Relaxed structures: Mo3S3Se2Te

In Mo3S3Se2Te, one Te atom in 4 was replaced by P, As or Sb. All runs used one cell of 36 atoms, in which the atoms and the lattice relaxed.

Mo3S3Se2Te (P3m1), relaxed in r2SCAN+D3(BJ) (our DFT code):
{"group": "P3m1", "cell": {"a": 3.272, "c": 19.261}, "sites": [["Mo", "1a", 0, 0, 0.3357], ["Mo", "1b", "1/3", "2/3", 0.6596], ["Mo", "1c", "2/3", "1/3", 0.0119], ["S", "1a", 0, 0, 0.5805], ["S", "1a", 0, 0, 0.7385], ["S", "1b", "1/3", "2/3", 0.0893], ["Se", "1c", "2/3", "1/3", 0.2492], ["Se", "1c", "2/3", "1/3", 0.4221], ["Te", "1b", "1/3", "2/3", 0.9122]]}

Mo3S3Se2Te (P3m1), relaxed in vdW-DF2 (VASP):
{"group": "P3m1", "cell": {"a": 3.413, "c": 20.066}, "sites": [["Mo", "1a", 0, 0, 0.9878], ["Mo", "1b", "1/3", "2/3", 0.6651], ["Mo", "1c", "2/3", "1/3", 0.3399], ["S", "1b", "1/3", "2/3", 0.2629], ["S", "1b", "1/3", "2/3", 0.4169], ["S", "1c", "2/3", "1/3", 0.9127], ["Se", "1a", 0, 0, 0.5801], ["Se", "1a", 0, 0, 0.75], ["Te", "1c", "2/3", "1/3", 0.0858]]}

Mo3S3Se2Te (P3m1), relaxed in r2SCAN+D3(BJ)-ATM (our DFT code):
{"group": "P3m1", "cell": {"a": 3.277, "c": 19.483}, "sites": [["Mo", "1a", 0, 0, 0.9883], ["Mo", "1b", "1/3", "2/3", 0.6641], ["Mo", "1c", "2/3", "1/3", 0.3404], ["S", "1b", "1/3", "2/3", 0.2623], ["S", "1b", "1/3", "2/3", 0.4186], ["S", "1c", "2/3", "1/3", 0.9118], ["Se", "1a", 0, 0, 0.5788], ["Se", "1a", 0, 0, 0.7497], ["Te", "1c", "2/3", "1/3", 0.0869]]}

Mo3S3Se2Te (P3m1), relaxed in HSE06+D3(BJ) (our DFT code):
{"group": "P3m1", "cell": {"a": 3.21, "c": 18.454}, "sites": [["Mo", "1a", 0, 0, 0.9885], ["Mo", "1b", "1/3", "2/3", 0.6641], ["Mo", "1c", "2/3", "1/3", 0.34], ["S", "1b", "1/3", "2/3", 0.2578], ["S", "1b", "1/3", "2/3", 0.4224], ["S", "1c", "2/3", "1/3", 0.9079], ["Se", "1a", 0, 0, 0.5741], ["Se", "1a", 0, 0, 0.7542], ["Te", "1c", "2/3", "1/3", 0.0921]]}

P substituting for Te in Mo3S3Se2Te (P3m1), 1 in 4, relaxed in r2SCAN+D3(BJ) (our DFT code):
{"group": "P3m1", "cell": {"a": 6.531, "c": 19.025}, "sites": [["Mo", "1a", 0, 0, 0.3393], ["Mo", "1b", "1/3", "2/3", 0.6676], ["Mo", "1c", "2/3", "1/3", 0.9872], ["Mo", "3d", 0.1623, 0.3246, 0.9867], ["Mo", "3d", 0.3333, 0.1667, 0.6678], ["Mo", "3d", 0.5001, 0.0003, 0.3391], ["P", "1a", 0, 0, 0.0705], ["S", "1a", 0, 0, 0.9068], ["S", "1b", "1/3", "2/3", 0.2592], ["S", "1b", "1/3", "2/3", 0.4191], ["S", "3d", 0.3325, 0.1662, 0.2589], ["S", "3d", 0.3335, 0.1668, 0.4192], ["S", "3d", 0.5008, 0.0016, 0.9111], ["Se", "1c", "2/3", "1/3", 0.5801], ["Se", "1c", "2/3", "1/3", 0.7552], ["Se", "3d", 0.1666, 0.3332, 0.5801], ["Se", "3d", 0.1669, 0.3338, 0.7551], ["Te", "3d", 0.0011, 0.5005, 0.0883]]}

P substituting for Te in Mo3S3Se2Te (P3m1), 1 in 4, relaxed in rVV10 (our DFT code):
{"group": "P3m1", "cell": {"a": 6.637, "c": 19.158}, "sites": [["Mo", "1a", 0, 0, 0.3393], ["Mo", "1b", "1/3", "2/3", 0.6668], ["Mo", "1c", "2/3", "1/3", 0.9878], ["Mo", "3d", 0.1621, 0.3243, 0.9873], ["Mo", "3d", 0.3333, 0.1667, 0.6671], ["Mo", "3d", 0.5002, 0.0003, 0.3391], ["P", "1a", 0, 0, 0.0716], ["S", "1a", 0, 0, 0.9067], ["S", "1b", "1/3", "2/3", 0.2587], ["S", "1b", "1/3", "2/3", 0.4197], ["S", "3d", 0.3323, 0.1662, 0.2583], ["S", "3d", 0.3335, 0.1668, 0.4197], ["S", "3d", 0.5008, 0.0016, 0.9113], ["Se", "1c", "2/3", "1/3", 0.5784], ["Se", "1c", "2/3", "1/3", 0.7555], ["Se", "3d", 0.1666, 0.3331, 0.5783], ["Se", "3d", 0.1669, 0.3338, 0.7554], ["Te", "3d", 0.0009, 0.5005, 0.0899]]}

P substituting for Te in Mo3S3Se2Te (P3m1), 1 in 4, relaxed in vdW-DF2 (VASP):
{"group": "P3m1", "cell": {"a": 6.801, "c": 19.938}, "sites": [["Mo", "1a", 0, 0, 0.3391], ["Mo", "1b", "1/3", "2/3", 0.6669], ["Mo", "1c", "2/3", "1/3", 0.9884], ["Mo", "3d", 0.1615, 0.3231, 0.9876], ["Mo", "3d", 0.3334, 0.1667, 0.6671], ["Mo", "3d", 0.5001, 0.0002, 0.339], ["P", "1a", 0, 0, 0.0677], ["S", "1a", 0, 0, 0.9092], ["S", "1b", "1/3", "2/3", 0.2614], ["S", "1b", "1/3", "2/3", 0.4168], ["S", "3d", 0.3327, 0.1663, 0.2611], ["S", "3d", 0.3334, 0.1667, 0.4168], ["S", "3d", 0.501, 0.002, 0.9146], ["Se", "1c", "2/3", "1/3", 0.5813], ["Se", "1c", "2/3", "1/3", 0.7526], ["Se", "3d", 0.1666, 0.3332, 0.5812], ["Se", "3d", 0.1669, 0.3338, 0.7525], ["Te", "3d", 0.0008, 0.5004, 0.087]]}

P substituting for Te in Mo3S3Se2Te (P3m1), 1 in 4, relaxed in r2SCAN+D3(BJ)-ATM (our DFT code):
{"group": "P3m1", "cell": {"a": 6.54, "c": 19.234}, "sites": [["Mo", "1a", 0, 0, 0.3392], ["Mo", "1b", "1/3", "2/3", 0.668], ["Mo", "1c", "2/3", "1/3", 0.987], ["Mo", "3d", 0.1622, 0.3245, 0.9865], ["Mo", "3d", 0.3333, 0.1667, 0.6681], ["Mo", "3d", 0.5001, 0.0003, 0.339], ["P", "1a", 0, 0, 0.0694], ["S", "1a", 0, 0, 0.9074], ["S", "1b", "1/3", "2/3", 0.26], ["S", "1b", "1/3", "2/3", 0.4182], ["S", "3d", 0.3326, 0.1663, 0.2597], ["S", "3d", 0.3335, 0.1667, 0.4183], ["S", "3d", 0.5008, 0.0016, 0.9118], ["Se", "1c", "2/3", "1/3", 0.5814], ["Se", "1c", "2/3", "1/3", 0.7546], ["Se", "3d", 0.1666, 0.3332, 0.5813], ["Se", "3d", 0.1669, 0.3337, 0.7545], ["Te", "3d", 0.001, 0.5005, 0.087]]}

As substituting for Te in Mo3S3Se2Te (P3m1), 1 in 4, relaxed in r2SCAN+D3(BJ) (our DFT code):
{"group": "P3m1", "cell": {"a": 6.539, "c": 19.04}, "sites": [["As", "1a", 0, 0, 0.0779], ["Mo", "1a", 0, 0, 0.3393], ["Mo", "1b", "1/3", "2/3", 0.6678], ["Mo", "1c", "2/3", "1/3", 0.9861], ["Mo", "3d", 0.1638, 0.3276, 0.9857], ["Mo", "3d", 0.3333, 0.1667, 0.6679], ["Mo", "3d", 0.5001, 0.0002, 0.3393], ["S", "1a", 0, 0, 0.9076], ["S", "1b", "1/3", "2/3", 0.2594], ["S", "1b", "1/3", "2/3", 0.4192], ["S", "3d", 0.3328, 0.1664, 0.2592], ["S", "3d", 0.3334, 0.1667, 0.4192], ["S", "3d", 0.5005, 0.001, 0.9102], ["Se", "1c", "2/3", "1/3", 0.5803], ["Se", "1c", "2/3", "1/3", 0.7551], ["Se", "3d", 0.1666, 0.3332, 0.5803], ["Se", "3d", 0.1668, 0.3336, 0.755], ["Te", "3d", 0.0009, 0.5004, 0.0871]]}

As substituting for Te in Mo3S3Se2Te (P3m1), 1 in 4, relaxed in rVV10 (our DFT code):
{"group": "P3m1", "cell": {"a": 6.645, "c": 19.173}, "sites": [["As", "1a", 0, 0, 0.0798], ["Mo", "1a", 0, 0, 0.3393], ["Mo", "1b", "1/3", "2/3", 0.6669], ["Mo", "1c", "2/3", "1/3", 0.9866], ["Mo", "3d", 0.1638, 0.3276, 0.9863], ["Mo", "3d", 0.3333, 0.1667, 0.667], ["Mo", "3d", 0.5001, 0.0002, 0.3393], ["S", "1a", 0, 0, 0.9078], ["S", "1b", "1/3", "2/3", 0.2589], ["S", "1b", "1/3", "2/3", 0.4197], ["S", "3d", 0.3327, 0.1664, 0.2586], ["S", "3d", 0.3334, 0.1667, 0.4198], ["S", "3d", 0.5005, 0.001, 0.9103], ["Se", "1c", "2/3", "1/3", 0.5784], ["Se", "1c", "2/3", "1/3", 0.7553], ["Se", "3d", 0.1666, 0.3332, 0.5784], ["Se", "3d", 0.1668, 0.3336, 0.7552], ["Te", "3d", 0.0007, 0.5004, 0.0888]]}

As substituting for Te in Mo3S3Se2Te (P3m1), 1 in 4, relaxed in vdW-DF2 (VASP):
{"group": "P3m1", "cell": {"a": 6.811, "c": 19.944}, "sites": [["As", "1a", 0, 0, 0.0764], ["Mo", "1a", 0, 0, 0.3392], ["Mo", "1b", "1/3", "2/3", 0.667], ["Mo", "1c", "2/3", "1/3", 0.987], ["Mo", "3d", 0.1635, 0.327, 0.9864], ["Mo", "3d", 0.3333, 0.1667, 0.6671], ["Mo", "3d", 0.5001, 0.0002, 0.3392], ["S", "1a", 0, 0, 0.9105], ["S", "1b", "1/3", "2/3", 0.2616], ["S", "1b", "1/3", "2/3", 0.4169], ["S", "3d", 0.333, 0.1665, 0.2613], ["S", "3d", 0.3334, 0.1667, 0.4169], ["S", "3d", 0.5007, 0.0015, 0.9134], ["Se", "1c", "2/3", "1/3", 0.5814], ["Se", "1c", "2/3", "1/3", 0.7525], ["Se", "3d", 0.1666, 0.3333, 0.5814], ["Se", "3d", 0.1668, 0.3335, 0.7525], ["Te", "3d", 0.0007, 0.5004, 0.0857]]}

As substituting for Te in Mo3S3Se2Te (P3m1), 1 in 4, relaxed in r2SCAN+D3(BJ)-ATM (our DFT code):
{"group": "P3m1", "cell": {"a": 6.548, "c": 19.254}, "sites": [["As", "1a", 0, 0, 0.0766], ["Mo", "1a", 0, 0, 0.3392], ["Mo", "1b", "1/3", "2/3", 0.6682], ["Mo", "1c", "2/3", "1/3", 0.9858], ["Mo", "3d", 0.1637, 0.3274, 0.9854], ["Mo", "3d", 0.3333, 0.1667, 0.6683], ["Mo", "3d", 0.5001, 0.0002, 0.3392], ["S", "1a", 0, 0, 0.9082], ["S", "1b", "1/3", "2/3", 0.2602], ["S", "1b", "1/3", "2/3", 0.4182], ["S", "3d", 0.3329, 0.1665, 0.26], ["S", "3d", 0.3334, 0.1667, 0.4183], ["S", "3d", 0.5005, 0.001, 0.9107], ["Se", "1c", "2/3", "1/3", 0.5817], ["Se", "1c", "2/3", "1/3", 0.7546], ["Se", "3d", 0.1666, 0.3332, 0.5817], ["Se", "3d", 0.1668, 0.3335, 0.7545], ["Te", "3d", 0.0009, 0.5004, 0.0857]]}

Sb substituting for Te in Mo3S3Se2Te (P3m1), 1 in 4, relaxed in r2SCAN+D3(BJ) (our DFT code):
{"group": "P3m1", "cell": {"a": 6.551, "c": 19.133}, "sites": [["Mo", "1a", 0, 0, 0.3404], ["Mo", "1b", "1/3", "2/3", 0.6676], ["Mo", "1c", "2/3", "1/3", 0.9839], ["Mo", "3d", 0.166, 0.3321, 0.9832], ["Mo", "3d", 0.3333, 0.1667, 0.6676], ["Mo", "3d", 0.5, 0.0001, 0.3406], ["S", "1a", 0, 0, 0.9078], ["S", "1b", "1/3", "2/3", 0.261], ["S", "1b", "1/3", "2/3", 0.4201], ["S", "3d", 0.3331, 0.1666, 0.42], ["S", "3d", 0.3336, 0.1668, 0.261], ["S", "3d", 0.5006, 0.0012, 0.9081], ["Sb", "1a", 0, 0, 0.0888], ["Se", "1c", "2/3", "1/3", 0.5805], ["Se", "1c", "2/3", "1/3", 0.7542], ["Se", "3d", 0.1667, 0.3333, 0.7542], ["Se", "3d", 0.1667, 0.3333, 0.5805], ["Te", "3d", 0.0008, 0.5004, 0.0847]]}

Sb substituting for Te in Mo3S3Se2Te (P3m1), 1 in 4, relaxed in rVV10 (our DFT code):
{"group": "P3m1", "cell": {"a": 6.654, "c": 19.287}, "sites": [["Mo", "1a", 0, 0, 0.3405], ["Mo", "1b", "1/3", "2/3", 0.6665], ["Mo", "1c", "2/3", "1/3", 0.9846], ["Mo", "3d", 0.1658, 0.3316, 0.9841], ["Mo", "3d", 0.3333, 0.1667, 0.6665], ["Mo", "3d", 0.5, 0, 0.3407], ["S", "1a", 0, 0, 0.9078], ["S", "1b", "1/3", "2/3", 0.2606], ["S", "1b", "1/3", "2/3", 0.4207], ["S", "3d", 0.3332, 0.1666, 0.4206], ["S", "3d", 0.3336, 0.1668, 0.2606], ["S", "3d", 0.5005, 0.0009, 0.9083], ["Sb", "1a", 0, 0, 0.0913], ["Se", "1c", "2/3", "1/3", 0.5784], ["Se", "1c", "2/3", "1/3", 0.7541], ["Se", "3d", 0.1667, 0.3333, 0.5784], ["Se", "3d", 0.1667, 0.3334, 0.7541], ["Te", "3d", 0.0006, 0.5003, 0.0865]]}

Sb substituting for Te in Mo3S3Se2Te (P3m1), 1 in 4, relaxed in vdW-DF2 (VASP):
{"group": "P3m1", "cell": {"a": 6.828, "c": 20.019}, "sites": [["Mo", "1a", 0, 0, 0.3404], ["Mo", "1b", "1/3", "2/3", 0.6667], ["Mo", "1c", "2/3", "1/3", 0.9848], ["Mo", "3d", 0.166, 0.3321, 0.984], ["Mo", "3d", 0.3333, 0.1667, 0.6667], ["Mo", "3d", 0.5, 0, 0.3406], ["S", "1a", 0, 0, 0.9111], ["S", "1b", "1/3", "2/3", 0.2631], ["S", "1b", "1/3", "2/3", 0.4178], ["S", "3d", 0.3332, 0.1666, 0.4178], ["S", "3d", 0.3336, 0.1668, 0.2631], ["S", "3d", 0.5008, 0.0016, 0.9112], ["Sb", "1a", 0, 0, 0.0874], ["Se", "1c", "2/3", "1/3", 0.5815], ["Se", "1c", "2/3", "1/3", 0.7516], ["Se", "3d", 0.1666, 0.3333, 0.7517], ["Se", "3d", 0.1667, 0.3333, 0.5815], ["Te", "3d", 0.0007, 0.5003, 0.0833]]}

Sb substituting for Te in Mo3S3Se2Te (P3m1), 1 in 4, relaxed in r2SCAN+D3(BJ)-ATM (our DFT code):
{"group": "P3m1", "cell": {"a": 6.561, "c": 19.33}, "sites": [["Mo", "1a", 0, 0, 0.3403], ["Mo", "1b", "1/3", "2/3", 0.668], ["Mo", "1c", "2/3", "1/3", 0.9837], ["Mo", "3d", 0.166, 0.332, 0.983], ["Mo", "3d", 0.3333, 0.1667, 0.668], ["Mo", "3d", 0.5, 0.0001, 0.3405], ["S", "1a", 0, 0, 0.9084], ["S", "1b", "1/3", "2/3", 0.2617], ["S", "1b", "1/3", "2/3", 0.4192], ["S", "3d", 0.3332, 0.1666, 0.4191], ["S", "3d", 0.3336, 0.1668, 0.2617], ["S", "3d", 0.5006, 0.0012, 0.9087], ["Sb", "1a", 0, 0, 0.0875], ["Se", "1c", "2/3", "1/3", 0.5818], ["Se", "1c", "2/3", "1/3", 0.7537], ["Se", "3d", 0.1667, 0.3333, 0.7537], ["Se", "3d", 0.1667, 0.3333, 0.5818], ["Te", "3d", 0.0008, 0.5004, 0.0834]]}
